Relaxed structures: YVO4

In YVO4, a fraction x of the Y atoms was replaced by Lu. Every composition used one cell of 12 atoms with 2 of these sites, and the atoms and the lattice relaxed.

YVO4 (I41/a), relaxed in PBE (VASP):
{"group": "I4_1/a", "origin": 2, "cell": {"a": 5.066, "c": 11.301}, "sites": [["O", "16f", 0.1444, 0.0047, 0.2948], ["V", "4b", 0, 0.25, 0.625], ["Y", "4a", 0, 0.25, 0.125]]}

YLuV2O8 (I-4), relaxed in PBE (VASP):
{"group": "I-4", "cell": {"a": 5.045, "c": 11.222}, "sites": [["Lu", "2d", 0, 0.5, 0.75], ["O", "8g", 0.1445, 0.2556, 0.9188], ["O", "8g", 0.1486, 0.7557, 0.3297], ["V", "2a", 0, 0, 0], ["V", "2c", 0, 0.5, 0.25], ["Y", "2b", 0, 0, 0.5]]}

LuVO4 (I41/a), relaxed in PBE (VASP):
{"group": "I4_1/a", "origin": 2, "cell": {"a": 5.023, "c": 11.143}, "sites": [["Lu", "4a", 0, 0.25, 0.125], ["O", "16f", 0.1487, 0.0066, 0.2943], ["V", "4b", 0, 0.25, 0.625]]}
